Crystal record: SrBaHfVO6 (F-43m)

SrBaHfVO6 was derived from SrCaZrVO6 (F-43m) by replacing Ca by Ba, then replacing Zr by Hf.

The geometry is from r2SCAN (VASP, 520 eV cutoff) under symmetry constraints. Values from the machine-learned potential MACE-MPA-0 follow a separate relaxation.

Computing times, on virtual CPUs of a shared Intel Xeon server
Method | k-points | One run
r2SCAN (VASP) | 7×7×7 | not given
r2SCAN (GPAW) | 7×7×7 | 2.8 min on 8 CPUs
TPSS (VASP) | 7×7×7 | not given
MACE-MPA-0 | n/a | under 1 s on 1 CPU
One run is the wall time to compute the 10-atom cell from scratch, at fixed geometry with those k-points, plus any analysis of its bands, orbitals and charges, which differs between methods.

r2SCAN often misses the gap of magnetic compounds like this one. The density of states is a broadened average over interpolated bands, and can be 20% or more from the value at the Fermi level itself. Bulk SrBaHfVO6 was computed with parallel spins. At its relaxed geometry under PBEsol, one antiparallel start ends about 55 meV per magnetic atom higher, and no other order was tried.

data_SrBaHfVO6
_symmetry_space_group_name_H-M 'F-43m'
_symmetry_Int_Tables_number 216
_cell_length_a 8.023
_cell_length_b 8.023
_cell_length_c 8.023
_cell_angle_alpha 90
_cell_angle_beta 90
_cell_angle_gamma 90
loop_
_atom_site_label
_atom_site_fract_x
_atom_site_fract_y
_atom_site_fract_z
O1 0 0 0.2577
Ba1 0.25 0.25 0.75
V1 0 0 0.5
Sr1 0.25 0.25 0.25
Hf1 0 0 0

Method | Formation energy (eV/atom) | Spin moment per atom (μB) | Volume per atom (Å³) | Density of states at E_F (states/eV per atom)
r2SCAN | −3.358 | 0.10 | 12.91 | 0.35
MACE-MPA-0 | n/a | n/a | 13.44 | n/a

It has no band gap in r2SCAN, and the states at the Fermi level are mainly V d.

At 0 K, MACE-MPA-0 finds almost no stiffness against one strain.